Computed properties of RbWF6 (R-3)

This crystal was modelled from RbCrF6 (R-3) by replacing Cr by W.

How was it computed?
Our DFT code relaxed the cell in r2SCAN, with our DFT code's soft PAW datasets, plane waves to 500 eV, Gaussian smearing of 0.1 eV. A copy was also relaxed with the hybrid HSE06 (our DFT code) and PBEsol (our DFT code).

Computing times, on virtual CPUs of a shared AMD EPYC server
Method | k-points | One run
r2SCAN (our DFT code) | 7×7×7 | 39 s on 1 CPU
r2SCAN (VASP) | 7×7×7 | not given
PBEsol (our DFT code) | 7×7×7 | 42 s on 1 CPU
r2SCAN+SOC (VASP) | 7×7×7 | not given
r2SCAN+rVV10 (our DFT code) | 7×7×7 | 29 s on 1 CPU
TASK (VASP) | 7×7×7 | not given
HSE06 (our DFT code) | 7×7×7 | 40 s on 6 CPUs
One run is the wall time to compute the 8-atom cell from scratch, at fixed geometry with those k-points, plus any analysis of its bands, orbitals and charges, which differs between methods.

HSE06 tends to make a metal's bands too wide and its moments too large, so a GGA is often nearer to measurement. The density of states is a broadened average over interpolated bands, and can be 20% or more from the value at the Fermi level itself.

Where are the atoms?
The crystal is trigonal (R-3). Its primitive cell in fractional coordinates:
a, b, c = 5.076, 5.076, 5.076 Å; α, β, γ = 96.89°, 96.89°, 96.89°
F 0.7023 0.8132 0.4211
F 0.2977 0.1868 0.5789
F 0.4211 0.7023 0.8132
F 0.5789 0.2977 0.1868
F 0.8132 0.4211 0.7023
F 0.1868 0.5789 0.2977
W 0.5 0.5 0.5
Rb 0 0 0

What is known of its stability?
At 0 K, r2SCAN finds no imaginary vibration at the zone centre, though HSE06 finds it unstable against strain.

What does the calculation predict?
Property | Method and value
Formation energy (eV/atom) | r2SCAN gives −2.903, HSE06 gives −2.733, PBEsol gives −2.704
Volume per atom (Å³) | r2SCAN gives 15.96, HSE06 gives 17.70, PBEsol gives 16.72
Bulk modulus (GPa) | PBEsol gives 10
Density of states at E_F (states/eV per atom) | r2SCAN gives 1.95, HSE06 gives 0.67, PBEsol gives 1.96
Shear modulus (GPa) | PBEsol gives 7
Debye temperature from elasticity (K) | PBEsol gives 155

It has no band gap in r2SCAN, and the states at the Fermi level are mainly W d and F p. It has none in HSE06 either. Local-orbital LDA in the program SIESTA disagrees on the volume per atom, giving 14.04 Å³.

What has been measured?
The measured lattice constant a is 7.72 Å (quoted by Mazej et al., 2007), while r2SCAN gives 7.598 Å.